Relaxed structures: Sr2SbSnP

In Sr2SbSnP, one Sb atom in 6 was replaced by As or Cd. All runs used one cell of 30 atoms, in which the atoms and the lattice relaxed.

Sr2SbSnP (P-1), relaxed in HSE06:
{"group": "P-1", "cell": {"a": 4.438, "b": 7.106, "c": 11.124, "alpha": 73.18, "beta": 89.98, "gamma": 89.99}, "sites": [["P", "2i", 0.2498, 0.0058, 0.8217], ["Sb", "2i", 0.2499, 0.3414, 0.3844], ["Sn", "2i", 0.25, 0.6647, 0.7791], ["Sr", "2i", 0.2501, 0.8481, 0.3702], ["Sr", "2i", 0.2502, 0.2216, 0.0117]]}

Sr2SbSnP (P-1), relaxed in PBEsol:
{"group": "P-1", "cell": {"a": 4.407, "b": 6.98, "c": 10.925, "alpha": 74.28, "beta": 89.96, "gamma": 89.98}, "sites": [["P", "2i", 0.2495, 0.0058, 0.822], ["Sb", "2i", 0.2499, 0.3497, 0.392], ["Sn", "2i", 0.2498, 0.6585, 0.776], ["Sr", "2i", 0.2502, 0.8561, 0.3692], ["Sr", "2i", 0.2506, 0.2238, 0.0141]]}

Sr2SbSnP (P-1), relaxed in r2SCAN:
{"group": "P-1", "cell": {"a": 4.457, "b": 7.118, "c": 11.133, "alpha": 72.77, "beta": 89.98, "gamma": 89.99}, "sites": [["P", "2i", 0.2498, 0.0084, 0.8213], ["Sb", "2i", 0.2499, 0.3386, 0.3837], ["Sn", "2i", 0.25, 0.6664, 0.7806], ["Sr", "2i", 0.2501, 0.8441, 0.3715], ["Sr", "2i", 0.2502, 0.2213, 0.0119]]}

Sr2SbSnP (P-1), relaxed in r2SCAN+rVV10:
{"group": "P-1", "cell": {"a": 4.437, "b": 7.056, "c": 11.071, "alpha": 72.98, "beta": 89.98, "gamma": 89.99}, "sites": [["P", "2i", 0.2497, 0.0101, 0.8207], ["Sb", "2i", 0.25, 0.3401, 0.385], ["Sn", "2i", 0.2499, 0.6654, 0.7798], ["Sr", "2i", 0.2501, 0.8446, 0.3722], ["Sr", "2i", 0.2503, 0.2222, 0.0128]]}

As substituting for Sb in Sr2SbSnP (P-1), 1 in 6, relaxed in HSE06:
30
Lattice="7.0776 -4.4144 -0.0325 -3.9013 0.0026 -10.5933 7.0769 8.8277 -0.0356" pbc="T T T"
Sr 1.554 -1.098 -10.464
Sr 1.563 3.3 -10.543
Sr 8.633 3.32 -10.507
P 2.681 -3.303 -8.713
P 2.635 1.117 -8.725
P 2.605 5.497 -8.742
Sn 7.194 5.524 -8.31
Sn 7.134 0.946 -8.228
Sn 0.079 1.252 -8.187
Sr 3.257 -1.091 -6.702
Sr 3.029 3.314 -6.687
Sr 10.145 3.296 -6.728
Sb -0.455 -1.074 -6.551
Sb 6.587 3.285 -6.595
As 6.8 -1.107 -6.488
Sb 3.628 1.101 -4.098
Sb 3.645 5.519 -4.115
Sb 10.712 5.522 -4.118
Sr 0.088 1.137 -3.982
Sr 7.162 1.065 -4.023
Sr 7.175 5.526 -3.996
Sn 3.055 3.321 -2.374
Sn 10.15 3.297 -2.393
Sn 3.053 -1.096 -2.345
P 7.597 3.3 -1.965
P 7.577 -1.099 -1.934
P 7.573 7.735 -1.939
Sr 8.671 1.105 -0.162
Sr 8.659 5.511 -0.168
Sr 1.609 1.114 -0.14

As substituting for Sb in Sr2SbSnP (P-1), 1 in 6, relaxed in PBEsol:
30
Lattice="6.9566 -4.3859 0.0184 -3.9086 0.0054 -10.4919 6.9549 8.7692 0.0123" pbc="T T T"
Sr 1.444 3.277 -10.383
Sr 1.432 -1.089 -10.296
Sr 8.39 3.298 -10.297
P 2.583 -3.281 -8.59
P 2.536 1.111 -8.6
P 2.504 5.462 -8.62
Sn 6.908 0.941 -8.053
Sn -0.026 1.244 -8.061
Sn 6.969 5.487 -8.134
Sr 3.155 -1.083 -6.607
Sr 2.887 3.294 -6.59
Sr 9.88 3.276 -6.583
Sb -0.555 -1.066 -6.409
Sb 6.36 3.264 -6.402
As 6.577 -1.1 -6.298
Sb 3.597 1.102 -4.083
Sb 3.622 5.482 -4.113
Sb 10.562 5.482 -4.06
Sr 0.1 1.132 -3.928
Sr 7.049 1.056 -3.918
Sr 7.072 5.492 -3.896
Sn 3.026 -1.089 -2.32
Sn 3.023 3.307 -2.346
Sn 10.003 3.273 -2.321
P 7.419 -1.089 -1.852
P 7.445 3.278 -1.891
P 7.418 7.686 -1.865
Sr 1.597 1.108 -0.152
Sr 8.538 1.1 -0.122
Sr 8.526 5.476 -0.131

As substituting for Sb in Sr2SbSnP (P-1), 1 in 6, relaxed in r2SCAN:
30
Lattice="7.0878 -4.4328 -0.0532 -3.8755 0.003 -10.566 7.0866 8.8639 -0.0567" pbc="T T T"
Sr 1.598 3.313 -10.531
Sr 8.676 3.331 -10.514
Sr 1.588 -1.101 -10.449
P 2.727 -3.317 -8.705
P 2.679 1.123 -8.716
P 2.648 5.519 -8.732
Sn 7.242 5.547 -8.334
Sn 7.18 0.948 -8.248
Sn 0.115 1.259 -8.186
Sr 3.308 -1.095 -6.69
Sr 3.072 3.328 -6.671
Sr 10.201 3.31 -6.736
Sb 6.634 3.299 -6.613
Sb -0.415 -1.078 -6.548
As 6.847 -1.112 -6.497
Sb 3.628 1.105 -4.096
Sr 7.166 1.067 -4.053
Sb 3.642 5.541 -4.112
Sb 10.72 5.546 -4.141
Sr 0.081 1.144 -3.991
Sr 7.176 5.548 -4.026
Sn 3.052 3.334 -2.364
Sn 10.158 3.313 -2.407
Sn 3.05 -1.102 -2.337
P 7.577 -1.103 -1.955
P 7.598 3.314 -1.99
P 7.573 7.766 -1.963
Sr 8.682 1.112 -0.191
Sr 8.67 5.534 -0.195
Sr 1.61 1.117 -0.147

As substituting for Sb in Sr2SbSnP (P-1), 1 in 6, relaxed in r2SCAN+rVV10:
30
Lattice="7.0203 -4.4143 -0.0428 -3.8533 0.0039 -10.5322 7.0185 8.8257 -0.047" pbc="T T T"
Sr 1.559 3.3 -10.48
Sr 1.547 -1.095 -10.394
Sr 8.568 3.315 -10.45
P 2.7 -3.303 -8.664
P 2.652 1.121 -8.673
P 2.622 5.494 -8.689
Sn 7.15 5.522 -8.283
Sn 7.088 0.944 -8.199
Sn 0.09 1.253 -8.148
Sr 3.284 -1.09 -6.659
Sr 10.095 3.296 -6.691
Sr 3.032 3.314 -6.635
Sb 6.549 3.284 -6.565
Sb -0.425 -1.073 -6.509
As 6.753 -1.108 -6.451
Sb 3.598 1.102 -4.088
Sb 3.613 5.517 -4.107
Sb 10.624 5.522 -4.125
Sr 0.076 1.14 -3.98
Sr 7.093 1.062 -4.032
Sr 7.106 5.525 -4.008
Sn 3.027 3.321 -2.36
Sn 10.069 3.299 -2.393
Sn 3.027 -1.098 -2.333
P 7.512 3.3 -1.98
P 7.483 7.733 -1.952
P 7.488 -1.098 -1.942
Sr 1.602 1.112 -0.156
Sr 8.608 1.107 -0.189
Sr 8.595 5.51 -0.194

Cd substituting for Sb in Sr2SbSnP (P-1), 1 in 6, spin-polarized, relaxed in HSE06:
30
Lattice="7.1234 -4.4913 -0.0865 -3.853 -0.0042 -10.4954 7.1349 9.0007 -0.0852" pbc="T T T"
Sr 8.789 3.374 -10.512
Sr 1.669 -1.102 -10.445
Sr 1.652 3.363 -10.373
P 2.743 -3.343 -8.677
P 2.781 1.091 -8.655
P 2.788 5.633 -8.689
Sn 7.36 1.166 -8.267
Sn 7.313 5.633 -8.333
Sn 0.214 1.081 -8.181
Sr 10.307 3.392 -6.755
Cd 6.865 -1.119 -6.65
Sr 3.435 3.379 -6.718
Sr 2.941 -1.137 -6.598
Sb 6.84 3.419 -6.601
Sb -0.427 -1.164 -6.537
Sb 10.758 5.636 -4.181
Sb 3.593 1.14 -4.124
Sb 3.592 5.601 -4.1
Sr 7.182 1.167 -3.998
Sr 7.197 5.623 -3.998
Sr 0.039 1.094 -3.911
Sn 10.197 3.37 -2.456
Sn 3.082 -1.106 -2.375
Sn 3.085 3.366 -2.35
P 7.658 -1.118 -2.001
P 7.642 3.377 -1.964
P 7.664 7.88 -1.983
Sr 8.759 1.13 -0.212
Sr 8.741 5.631 -0.244
Sr 1.619 1.121 -0.119

Cd substituting for Sb in Sr2SbSnP (P-1), 1 in 6, spin-polarized, relaxed in PBEsol (doubtful):
30
Lattice="6.9963 -4.4827 -0.0032 -3.9009 0.0026 -10.3777 6.9799 8.9397 -0.0004" pbc="T T T"
Sr 1.493 -1.106 -10.241
Sr 1.461 3.337 -10.186
Sr 8.461 3.344 -10.221
P 2.602 -3.334 -8.514
P 2.611 1.095 -8.5
P 2.588 5.591 -8.51
Sn 7.017 5.59 -8.087
Sn 0.052 1.1 -8.012
Sn 7.034 1.11 -8.021
Sr 3.178 3.354 -6.558
Sr 2.816 -1.125 -6.497
Sr 9.974 3.354 -6.537
Sb -0.556 -1.151 -6.369
Sb 6.526 3.373 -6.364
Cd 6.604 -1.136 -6.338
Sb 3.583 1.101 -4.083
Sb 10.606 5.613 -4.081
Sb 3.562 5.585 -4.046
Sr 7.055 1.144 -3.85
Sr 7.058 5.579 -3.855
Sr 0.062 1.077 -3.844
Sn 3.051 -1.117 -2.322
Sn 3.045 3.339 -2.318
Sn 10.025 3.358 -2.332
P 7.489 -1.136 -1.896
P 7.464 3.348 -1.854
P 7.475 7.811 -1.859
Sr 1.613 1.111 -0.13
Sr 8.606 1.106 -0.146
Sr 8.572 5.578 -0.149

Cd substituting for Sb in Sr2SbSnP (P-1), 1 in 6, spin-polarized, relaxed in r2SCAN:
30
Lattice="7.1284 -4.5099 -0.1242 -3.7999 -0.0049 -10.4389 7.1398 9.0378 -0.1219" pbc="T T T"
Sr 8.852 3.388 -10.519
Sr 1.727 -1.107 -10.412
Sr 1.71 3.375 -10.35
P 2.823 -3.36 -8.655
P 2.86 5.658 -8.671
P 2.857 1.093 -8.638
Sn 7.392 5.66 -8.369
Sn 7.439 1.14 -8.271
Sn 0.295 1.115 -8.144
Sr 10.379 3.406 -6.766
Cd 6.868 -1.122 -6.658
Sr 3.457 3.392 -6.693
Sr 3.051 -1.143 -6.572
Sb 6.884 3.429 -6.648
Sb -0.353 -1.164 -6.534
Sb 10.767 5.65 -4.191
Sb 3.593 1.154 -4.116
Sr 7.175 1.166 -4.051
Sb 3.591 5.623 -4.101
Sr 7.202 5.645 -4.049
Sr 0.036 1.104 -3.924
Sn 10.19 3.371 -2.478
Sn 3.072 -1.105 -2.363
Sn 3.076 3.385 -2.338
P 7.649 -1.121 -2.045
P 7.63 3.386 -2.011
P 7.655 7.914 -2.028
Sr 8.771 1.134 -0.255
Sr 8.747 5.652 -0.299
Sr 1.628 1.127 -0.126

Cd substituting for Sb in Sr2SbSnP (P-1), 1 in 6, spin-polarized, relaxed in r2SCAN+rVV10:
30
Lattice="7.0647 -4.4927 -0.1247 -3.7642 -0.0052 -10.3816 7.0764 9.004 -0.1222" pbc="T T T"
Sr 8.77 3.378 -10.455
Sr 1.709 -1.105 -10.347
Sr 1.691 3.361 -10.285
P 2.819 -3.348 -8.6
P 2.848 1.086 -8.585
P 2.852 5.639 -8.619
Sn 7.328 5.641 -8.322
Sn 7.375 1.128 -8.214
Sn 0.295 1.117 -8.084
Sr 10.291 3.394 -6.721
Cd 6.759 -1.118 -6.617
Sr 3.401 3.379 -6.646
Sb 6.808 3.417 -6.612
Sb -0.351 -1.159 -6.489
Sr 3.053 -1.141 -6.529
Sb 10.682 5.625 -4.171
Sb 3.573 1.152 -4.1
Sb 3.569 5.602 -4.089
Sr 7.106 1.162 -4.044
Sr 7.135 5.624 -4.039
Sr 0.037 1.1 -3.916
Sn 10.102 3.354 -2.468
Sn 3.05 -1.099 -2.354
Sn 3.054 3.375 -2.33
P 7.567 -1.115 -2.049
P 7.546 3.372 -2.01
P 7.574 7.886 -2.027
Sr 8.703 1.129 -0.26
Sr 8.679 5.63 -0.311
Sr 1.626 1.125 -0.134
